Relaxed structures: C9H8BrNS

Hydrostatic pressure was applied to C9H8BrNS. The atoms and the lattice relaxed at each pressure.

C9H8BrNS (P-1), relaxed in HSE06+D3 (VASP) (doubtful: the cell's symmetry or starting geometry may have kept it from a lower structure):
{"group": "P-1", "cell": {"a": 7.497, "b": 7.947, "c": 9.593, "alpha": 67.42, "beta": 68.22, "gamma": 67.36}, "sites": [["Br", "2i", 0.2123, 0.2782, 0.1424], ["C", "2i", 0.1051, 0.1177, 0.6029], ["C", "2i", 0.1547, 0.228, 0.6798], ["C", "2i", 0.2113, 0.9185, 0.6721], ["C", "2i", 0.2202, 0.0786, 0.8256], ["C", "2i", 0.332, 0.7616, 0.6202], ["C", "2i", 0.3889, 0.7386, 0.853], ["C", "2i", 0.4337, 0.0299, 0.8281], ["C", "2i", 0.4484, 0.641, 0.7269], ["C", "2i", 0.4756, 0.1539, 0.1582], ["H", "2i", 0.0256, 0.3438, 0.7112], ["H", "2i", 0.056, 0.8644, 0.3635], ["H", "2i", 0.1174, 0.1118, 0.9336], ["H", "2i", 0.154, 0.1605, 0.4757], ["H", "2i", 0.2755, 0.2893, 0.5991], ["H", "2i", 0.3442, 0.7363, 0.5137], ["H", "2i", 0.3556, 0.642, 0.9707], ["H", "2i", 0.4988, 0.133, 0.8229], ["N", "2i", 0.2161, 0.8984, 0.8178], ["S", "2i", 0.3796, 0.5637, 0.277]]}

C9H8BrNS (P-1), relaxed in r2SCAN+D3(BJ) (our DFT code) (doubtful: the cell's symmetry or starting geometry may have kept it from a lower structure):
{"group": "P-1", "cell": {"a": 7.412, "b": 7.928, "c": 9.512, "alpha": 67.05, "beta": 68.1, "gamma": 67.71}, "sites": [["Br", "2i", 0.2096, 0.282, 0.1354], ["C", "2i", 0.1042, 0.1178, 0.6014], ["C", "2i", 0.1574, 0.2274, 0.6783], ["C", "2i", 0.2104, 0.9178, 0.6714], ["C", "2i", 0.2189, 0.0768, 0.8279], ["C", "2i", 0.3334, 0.7616, 0.6185], ["C", "2i", 0.3886, 0.7352, 0.8556], ["C", "2i", 0.4338, 0.0277, 0.8326], ["C", "2i", 0.4502, 0.64, 0.7266], ["C", "2i", 0.4755, 0.1565, 0.1538], ["H", "2i", 0.0298, 0.3455, 0.7076], ["H", "2i", 0.0589, 0.8639, 0.3631], ["H", "2i", 0.1131, 0.1096, 0.9363], ["H", "2i", 0.1526, 0.1621, 0.4727], ["H", "2i", 0.2829, 0.2852, 0.5968], ["H", "2i", 0.3464, 0.7371, 0.5106], ["H", "2i", 0.3539, 0.6367, 0.9744], ["H", "2i", 0.4997, 0.1306, 0.8285], ["N", "2i", 0.2139, 0.8956, 0.8197], ["S", "2i", 0.3745, 0.5651, 0.278]]}

C9H8BrNS (P-1), at 0.5 GPa, relaxed in HSE06+D3 (VASP) (doubtful: the cells may differ in a second way, such as a distortion that only some of them made, so their differences needn't come from the stated change):
{"group": "P-1", "cell": {"a": 6.581, "b": 8.097, "c": 9.726, "alpha": 113.44, "beta": 92.73, "gamma": 111.86}, "sites": [["Br", "2i", 0.3765, 0.5442, 0.8713], ["C", "2i", 0.0163, 0.368, 0.1542], ["C", "2i", 0.1149, 0.205, 0.4297], ["C", "2i", 0.118, 0.9635, 0.6683], ["C", "2i", 0.1585, 0.9363, 0.814], ["C", "2i", 0.1631, 0.336, 0.3529], ["C", "2i", 0.181, 0.5716, 0.2791], ["C", "2i", 0.2305, 0.6905, 0.8445], ["C", "2i", 0.2567, 0.5378, 0.3995], ["C", "2i", 0.3264, 0.8556, 0.8277], ["H", "2i", 0.0426, 0.3477, 0.0394], ["H", "2i", 0.1158, 0.2849, 0.5501], ["H", "2i", 0.1193, 0.1087, 0.6995], ["H", "2i", 0.1928, 0.0715, 0.919], ["H", "2i", 0.2408, 0.1464, 0.4268], ["H", "2i", 0.2492, 0.9547, 0.6054], ["H", "2i", 0.3612, 0.6514, 0.511], ["H", "2i", 0.498, 0.0716, 0.171], ["N", "2i", 0.0525, 0.2292, 0.202], ["S", "2i", 0.2461, 0.7805, 0.2661]]}

C9H8BrNS (P-1), at 0.5 GPa, relaxed in rVV10 (our DFT code) (doubtful: the cells may differ in a second way, such as a distortion that only some of them made, so their differences needn't come from the stated change):
{"group": "P-1", "cell": {"a": 6.441, "b": 8.021, "c": 9.632, "alpha": 99.53, "beta": 109.36, "gamma": 111.27}, "sites": [["Br", "2i", 0.4933, 0.3324, 0.8737], ["C", "2i", 0.0905, 0.7059, 0.2782], ["C", "2i", 0.1305, 0.7884, 0.1513], ["C", "2i", 0.1369, 0.8589, 0.4011], ["C", "2i", 0.1851, 0.0186, 0.3555], ["C", "2i", 0.3169, 0.2265, 0.436], ["C", "2i", 0.348, 0.1306, 0.1874], ["C", "2i", 0.3852, 0.8475, 0.1538], ["C", "2i", 0.4567, 0.3009, 0.3373], ["C", "2i", 0.4962, 0.9684, 0.827], ["H", "2i", 0.0141, 0.3034, 0.9658], ["H", "2i", 0.1438, 0.8531, 0.5142], ["H", "2i", 0.188, 0.2872, 0.4346], ["H", "2i", 0.2771, 0.1659, 0.0814], ["H", "2i", 0.3166, 0.898, 0.827], ["H", "2i", 0.3442, 0.6479, 0.5985], ["H", "2i", 0.4268, 0.4183, 0.3068], ["H", "2i", 0.439, 0.2614, 0.5581], ["N", "2i", 0.1426, 0.9785, 0.2011], ["S", "2i", 0.0095, 0.4791, 0.2637]]}

C9H8BrNS (P-1), at 0.5 GPa, relaxed in r2SCAN+D3(BJ) (our DFT code) (doubtful: the cells may differ in a second way, such as a distortion that only some of them made, so their differences needn't come from the stated change):
{"group": "P-1", "cell": {"a": 6.416, "b": 8.012, "c": 9.697, "alpha": 100.06, "beta": 108.99, "gamma": 111.06}, "sites": [["Br", "2i", 0.4949, 0.3307, 0.8732], ["C", "2i", 0.0933, 0.709, 0.2786], ["C", "2i", 0.133, 0.7909, 0.1535], ["C", "2i", 0.1404, 0.8621, 0.4008], ["C", "2i", 0.1892, 0.0208, 0.3561], ["C", "2i", 0.3195, 0.2279, 0.4358], ["C", "2i", 0.3496, 0.1303, 0.1897], ["C", "2i", 0.3862, 0.8482, 0.1551], ["C", "2i", 0.4592, 0.3005, 0.3383], ["C", "2i", 0.4956, 0.9688, 0.8259], ["H", "2i", 0.0111, 0.3007, 0.9618], ["H", "2i", 0.1478, 0.8571, 0.5126], ["H", "2i", 0.1903, 0.288, 0.4341], ["H", "2i", 0.2791, 0.1655, 0.0857], ["H", "2i", 0.3171, 0.8998, 0.8266], ["H", "2i", 0.3436, 0.6505, 0.5988], ["H", "2i", 0.4315, 0.4182, 0.3093], ["H", "2i", 0.4402, 0.2632, 0.5562], ["N", "2i", 0.1466, 0.9802, 0.2039], ["S", "2i", 0.0128, 0.4836, 0.2631]]}
